Crystal record: HfTaCS (P-6m2)

HfTaCS was modelled from HfNbCS (P-6m2) by replacing Nb by Ta.

We optimised the atoms and lattice with plane-wave r2SCAN in our DFT code, keeping the symmetry. For comparison we relaxed it with PBEsol (our DFT code).

Computing times, on virtual CPUs of a shared AMD EPYC server
Method | k-points | One run
r2SCAN (our DFT code) | 13×13×3 | 46 s on 1 CPU
PBEsol (our DFT code) | 13×13×3 | 26 s on 1 CPU
r2SCAN+SOC (our DFT code) | 13×13×3 | 1.8 min on 1 CPU
HSE06 (our DFT code) | 11×11×3 | 47 s on 6 CPUs
HISS (our DFT code) | 11×11×3 | 56 s on 6 CPUs
One run is the wall time to compute the 8-atom cell from scratch, at fixed geometry with those k-points, plus any analysis of its bands, orbitals and charges, which differs between methods.

The formation energy's elemental references include diamond-cubic C and the S8 molecule. The resistivity is only the part that phonons cause in a perfect, ordered crystal, by the Boltzmann equation with harmonic phonons and no thermal expansion. In tests, half of 74 compounds measured 1.1 to 2 times r2SCAN's value, or 1.2 to 2.1 times PBEsol's, in part from their defects. A quarter measured more, carbides often several times as much, and a few about a third less than was computed. Spin-orbit coupling is left out, and can matter with Hf or Ta: in tests with Ta, W, Re, Ir and Pt, leaving it out put the resistivity 4 to 36% low. The mean over directions is the inverse of the mean conductivity, and is near a polycrystal's value.

data_HfTaCS
_symmetry_space_group_name_H-M 'P-6m2'
_symmetry_Int_Tables_number 187
_cell_length_a 3.346
_cell_length_b 3.346
_cell_length_c 11.682
_cell_angle_alpha 90
_cell_angle_beta 90
_cell_angle_gamma 120
loop_
_atom_site_label
_atom_site_fract_x
_atom_site_fract_y
_atom_site_fract_z
C1 0.3333 0.6667 0.2431
S1 0.6667 0.3333 0
S2 0 0 0.5
Ta1 0 0 0.1494
Hf1 0.6667 0.3333 0.3434

Formation energy (eV/atom): r2SCAN gives −1.191, PBEsol gives −1.146
Volume per atom (Å³): r2SCAN gives 14.16, PBEsol gives 13.81
Resistivity from phonons at 300 K (mean over directions), in μΩ cm: r2SCAN gives 32.7, PBEsol gives 25.3
Bulk modulus (GPa): PBEsol gives 210

It has no band gap in r2SCAN, and the states at the Fermi level are mainly Ta d and Hf d. It has none in HSE06 or HISS either. VdW-DF2 in the program VASP disagrees on the volume per atom, giving 15.31 Å³.

At 0 K, r2SCAN finds no imaginary vibration in a supercell of 400 atoms.